Relaxed structures: RbNaMg2P2

In RbNaMg2P2, every Mg atom was replaced by Be, Ca, Zn or Cd. Each began in the structure of RbNaMg2P2, and the atoms and the lattice relaxed within its symmetry.

RbNaMg2P2 (P4mm), relaxed in r2SCAN+D4 (our DFT code):
{"group": "P4mm", "cell": {"a": 4.366, "c": 7.838}, "sites": [["Mg", "2c", 0, 0.5, 0.6231], ["Na", "1b", 0.5, 0.5, 0.3171], ["P", "1a", 0, 0, 0.4345], ["P", "1b", 0.5, 0.5, 0.7991], ["Rb", "1a", 0, 0, 0.9997]]}

RbNaMg2P2 (P4mm), relaxed in MS1 (VASP):
{"group": "P4mm", "cell": {"a": 4.368, "c": 7.994}, "sites": [["Mg", "2c", 0, 0.5, 0.622], ["Na", "1b", 0.5, 0.5, 0.3244], ["P", "1a", 0, 0, 0.4344], ["P", "1b", 0.5, 0.5, 0.7946], ["Rb", "1a", 0, 0, 0.9992]]}

RbNaBe2P2 (P4mm), relaxed in PBEsol (our DFT code):
{"group": "P4mm", "cell": {"a": 3.79, "c": 8.119}, "sites": [["Be", "2c", 0, 0.5, 0.6184], ["Na", "1b", 0.5, 0.5, 0.3511], ["P", "1a", 0, 0, 0.4597], ["P", "1b", 0.5, 0.5, 0.7641], ["Rb", "1a", 0, 0, 0.9848]]}

RbNaBe2P2 (P4mm), relaxed in optB88-vdW (VASP):
{"group": "P4mm", "cell": {"a": 3.819, "c": 8.077}, "sites": [["Be", "2c", 0, 0.5, 0.618], ["Na", "1b", 0.5, 0.5, 0.3478], ["P", "1a", 0, 0, 0.4561], ["P", "1b", 0.5, 0.5, 0.7644], ["Rb", "1a", 0, 0, 0.9924]]}

RbNaBe2P2 (P4mm), relaxed in r2SCAN+D4 (our DFT code):
{"group": "P4mm", "cell": {"a": 3.808, "c": 8.127}, "sites": [["Be", "2c", 0, 0.5, 0.6173], ["Na", "1b", 0.5, 0.5, 0.3536], ["P", "1a", 0, 0, 0.4571], ["P", "1b", 0.5, 0.5, 0.762], ["Rb", "1a", 0, 0, 0.9893]]}

RbNaBe2P2 (P4mm), relaxed in MS1 (VASP):
{"group": "P4mm", "cell": {"a": 3.815, "c": 8.279}, "sites": [["Be", "2c", 0, 0.5, 0.6167], ["Na", "1b", 0.5, 0.5, 0.3589], ["P", "1a", 0, 0, 0.4591], ["P", "1b", 0.5, 0.5, 0.7588], ["Rb", "1a", 0, 0, 0.9862]]}

RbNaCa2P2 (P4mm), unstable to distortion according to a learned potential, relaxed in PBEsol (our DFT code):
{"group": "P4mm", "cell": {"a": 4.99, "c": 7.222}, "sites": [["Ca", "2c", 0, 0.5, 0.6332], ["Na", "1b", 0.5, 0.5, 0.2337], ["P", "1a", 0, 0, 0.4523], ["P", "1b", 0.5, 0.5, 0.8319], ["Rb", "1a", 0, 0, 0.0123]]}

RbNaCa2P2 (P4mm), unstable to distortion according to a learned potential, relaxed in optB88-vdW (VASP):
{"group": "P4mm", "cell": {"a": 4.99, "c": 7.293}, "sites": [["Ca", "2c", 0, 0.5, 0.6332], ["Na", "1b", 0.5, 0.5, 0.2343], ["P", "1a", 0, 0, 0.4502], ["P", "1b", 0.5, 0.5, 0.8345], ["Rb", "1a", 0, 0, 0.0112]]}

RbNaCa2P2 (P4mm), unstable to distortion according to a learned potential, relaxed in r2SCAN+D4 (our DFT code):
{"group": "P4mm", "cell": {"a": 5.015, "c": 7.293}, "sites": [["Ca", "2c", 0, 0.5, 0.6337], ["Na", "1b", 0.5, 0.5, 0.2319], ["P", "1a", 0, 0, 0.452], ["P", "1b", 0.5, 0.5, 0.8334], ["Rb", "1a", 0, 0, 0.0118]]}

RbNaCa2P2 (P4mm), unstable to distortion according to a learned potential, relaxed in MS1 (VASP):
{"group": "P4mm", "cell": {"a": 5.075, "c": 7.344}, "sites": [["Ca", "2c", 0, 0.5, 0.6338], ["Na", "1b", 0.5, 0.5, 0.226], ["P", "1a", 0, 0, 0.4544], ["P", "1b", 0.5, 0.5, 0.8338], ["Rb", "1a", 0, 0, 0.0148]]}

RbNaZn2P2 (P4mm), relaxed in PBEsol (our DFT code):
{"group": "P4mm", "cell": {"a": 4.064, "c": 8.042}, "sites": [["Na", "1b", 0.5, 0.5, 0.3405], ["P", "1a", 0, 0, 0.4343], ["P", "1b", 0.5, 0.5, 0.7901], ["Rb", "1a", 0, 0, 0.9905], ["Zn", "2c", 0, 0.5, 0.6206]]}

RbNaZn2P2 (P4mm), relaxed in optB88-vdW (VASP):
{"group": "P4mm", "cell": {"a": 4.126, "c": 8.042}, "sites": [["Na", "1b", 0.5, 0.5, 0.3381], ["P", "1a", 0, 0, 0.4297], ["P", "1b", 0.5, 0.5, 0.7931], ["Rb", "1a", 0, 0, 0.9943], ["Zn", "2c", 0, 0.5, 0.6207]]}

RbNaZn2P2 (P4mm), relaxed in r2SCAN+D4 (our DFT code):
{"group": "P4mm", "cell": {"a": 4.082, "c": 8.092}, "sites": [["Na", "1b", 0.5, 0.5, 0.3434], ["P", "1a", 0, 0, 0.4336], ["P", "1b", 0.5, 0.5, 0.7871], ["Rb", "1a", 0, 0, 0.9931], ["Zn", "2c", 0, 0.5, 0.6197]]}

RbNaZn2P2 (P4mm), relaxed in MS1 (VASP):
{"group": "P4mm", "cell": {"a": 4.103, "c": 8.246}, "sites": [["Na", "1b", 0.5, 0.5, 0.351], ["P", "1a", 0, 0, 0.4333], ["P", "1b", 0.5, 0.5, 0.7839], ["Rb", "1a", 0, 0, 0.9924], ["Zn", "2c", 0, 0.5, 0.618]]}

RbNaCd2P2 (P4mm), relaxed in PBEsol (our DFT code):
{"group": "P4mm", "cell": {"a": 4.345, "c": 8.009}, "sites": [["Cd", "2c", 0, 0.5, 0.6235], ["Na", "1b", 0.5, 0.5, 0.3241], ["P", "1a", 0, 0, 0.4166], ["P", "1b", 0.5, 0.5, 0.8161], ["Rb", "1a", 0, 0, 0.9927]]}

RbNaCd2P2 (P4mm), relaxed in optB88-vdW (VASP):
{"group": "P4mm", "cell": {"a": 4.414, "c": 8.005}, "sites": [["Cd", "2c", 0, 0.5, 0.6244], ["Na", "1b", 0.5, 0.5, 0.3182], ["P", "1a", 0, 0, 0.413], ["P", "1b", 0.5, 0.5, 0.8228], ["Rb", "1a", 0, 0, 0.9939]]}

RbNaCd2P2 (P4mm), relaxed in r2SCAN+D4 (our DFT code):
{"group": "P4mm", "cell": {"a": 4.377, "c": 8.06}, "sites": [["Cd", "2c", 0, 0.5, 0.6233], ["Na", "1b", 0.5, 0.5, 0.3248], ["P", "1a", 0, 0, 0.4164], ["P", "1b", 0.5, 0.5, 0.8147], ["Rb", "1a", 0, 0, 0.9942]]}

RbNaCd2P2 (P4mm), relaxed in MS1 (VASP):
{"group": "P4mm", "cell": {"a": 4.382, "c": 8.249}, "sites": [["Cd", "2c", 0, 0.5, 0.6218], ["Na", "1b", 0.5, 0.5, 0.3344], ["P", "1a", 0, 0, 0.4156], ["P", "1b", 0.5, 0.5, 0.8097], ["Rb", "1a", 0, 0, 0.9934]]}

RbNaCd2P2 (P4mm), held on the lattice of RbNaMg2P2, relaxed in r2SCAN (our DFT code):
{"group": "P4mm", "cell": {"a": 4.375, "c": 7.899}, "sites": [["Cd", "2c", 0, 0.5, 0.6244], ["Na", "1b", 0.5, 0.5, 0.3168], ["P", "1a", 0, 0, 0.4159], ["P", "1b", 0.5, 0.5, 0.8202], ["Rb", "1a", 0, 0, 0.9949]]}

RbNaCd2P2 (P4mm), held on the lattice of RbNaMg2P2, relaxed in PBEsol (our DFT code):
{"group": "P4mm", "cell": {"a": 4.36, "c": 7.736}, "sites": [["Cd", "2c", 0, 0.5, 0.6254], ["Na", "1b", 0.5, 0.5, 0.3108], ["P", "1a", 0, 0, 0.4165], ["P", "1b", 0.5, 0.5, 0.8248], ["Rb", "1a", 0, 0, 0.9937]]}

RbNaCd2P2 (P4mm), held on the lattice of RbNaMg2P2, relaxed in optB88-vdW (VASP):
{"group": "P4mm", "cell": {"a": 4.375, "c": 7.746}, "sites": [["Cd", "2c", 0, 0.5, 0.6264], ["Na", "1b", 0.5, 0.5, 0.3031], ["P", "1a", 0, 0, 0.4117], ["P", "1b", 0.5, 0.5, 0.8336], ["Rb", "1a", 0, 0, 0.9955]]}

RbNaCd2P2 (P4mm), held on the lattice of RbNaMg2P2, relaxed in r2SCAN+D4 (our DFT code):
{"group": "P4mm", "cell": {"a": 4.366, "c": 7.838}, "sites": [["Cd", "2c", 0, 0.5, 0.6249], ["Na", "1b", 0.5, 0.5, 0.3131], ["P", "1a", 0, 0, 0.4155], ["P", "1b", 0.5, 0.5, 0.8227], ["Rb", "1a", 0, 0, 0.9954]]}

RbNaCd2P2 (P4mm), held on the lattice of RbNaMg2P2, relaxed in MS1 (VASP):
{"group": "P4mm", "cell": {"a": 4.366, "c": 8.048}, "sites": [["Cd", "2c", 0, 0.5, 0.6226], ["Na", "1b", 0.5, 0.5, 0.3269], ["P", "1a", 0, 0, 0.4137], ["P", "1b", 0.5, 0.5, 0.8158], ["Rb", "1a", 0, 0, 0.995]]}
